Crystal record: PdZnCr4O8 (F-43m)

The starting structure is that of MnZnFe4O8 (F-43m), with Fe replaced by Cr, and Mn replaced by Pd.

Method
VASP relaxed the atoms and the lattice in PBE+U, with PBE PAW potentials (O, Cr_pv, Zn, Pd), a 520 eV cutoff, Gaussian smearing of 0.05 eV, U = 3.7 eV on Cr d and 5×5×5 k-points along the computed cell's own vectors. r2SCAN was run once at that geometry, with no U, from the same starting spins. Its potential for Cr has the 3p shell in the core. The spins are collinear and spin–orbit coupling is left out, so no moment has an orbital part. An atom's moment is the part within a sphere round it, so the atoms' moments needn't add up to the cell's. In a test, such moments on V to Ni lay typically 0.2 to 0.4 μB from measured ordered moments. In a test, a search of spin orders like the one below ended with antiparallel spins for three in four known antiferromagnets, and with parallel ones for seven in eight ferromagnets.

Computing times, on virtual CPUs of a shared Intel Xeon server
Method | k-points | Work | Runs | Total CPU time
PBE+U (VASP) | 5×5×5 | 1 cell of 14 atoms, relaxed | 6 | 5.8 h
r2SCAN (VASP) | 5×5×5 | 1 cell of 14 atoms, fixed geometry | 1 | 8.4 min
A total includes any relaxation, mostly from another method's geometry, and further runs for band edges, spin states, other properties or references, whose cells and meshes can differ.

In a metal, r2SCAN tends to overstate moments. The PBE+U formation energy is against the pure elements, each relaxed by the same method but with no U on Cr. It includes the fitted corrections of Wang et al. (2021) that the Materials Project uses: −0.687 eV for each O and −1.999 eV for each Cr. In a test on known compounds, such values lay typically 0.05 eV per atom from measured enthalpies, and over 0.18 in one case of ten. It doesn't show whether the crystal is stable against other compounds.

Structure
The crystal is cubic (F-43m). Its 14-atom cell in fractional coordinates:
a, b, c = 6.071, 6.071, 6.071 Å; α, β, γ = 60°, 60°, 60°
O 0.8574 0.4279 0.8574
O 0.8574 0.8574 0.4279
O 0.8574 0.8574 0.8574
O 0.4279 0.8574 0.8574
O 0.387 0.8389 0.387
O 0.387 0.387 0.8389
O 0.387 0.387 0.387
O 0.8389 0.387 0.387
Cr 0.6247 0.1258 0.6247
Cr 0.6247 0.6247 0.1258
Cr 0.6247 0.6247 0.6247
Cr 0.1258 0.6247 0.6247
Zn 0.25 0.25 0.25
Pd 0 0 0

Spin moments in μB, in the same order of atoms:
PBE+U: −0.17 −0.17 −0.17 −0.17 −0.04 −0.04 −0.04 −0.04 2.95 2.95 2.95 2.95 0.02 −1.17
r2SCAN: −0.14 −0.14 −0.14 −0.14 −0.01 −0.01 −0.01 −0.01 2.88 2.88 2.88 2.88 0.03 −1.15

Results
Property | Method and value
Net spin moment of the 14-atom cell | PBE+U gives 10.00 μB, r2SCAN gives 10.00 μB
Formation energy | PBE+U gives −1.979 eV/atom
Volume | PBE+U gives 11.30 Å³ per atom

In PBE+U the state given has antiparallel spins that don't cancel, and no gap or one of under 0.1 eV. Its spins started with sizes of 4 μB on Cr. The crystal was first relaxed from a start with parallel spins, and two other patterns of signs were then tried at that geometry. The first state is the one given. The nearest other had antiparallel spins that cancel, and lay 37 meV per atom of Cr above it. An order that wasn't tried may lie lower. The relaxation kept the symmetry of the atoms and their starting spins. Any distortions of under 0.02 Å were then averaged out.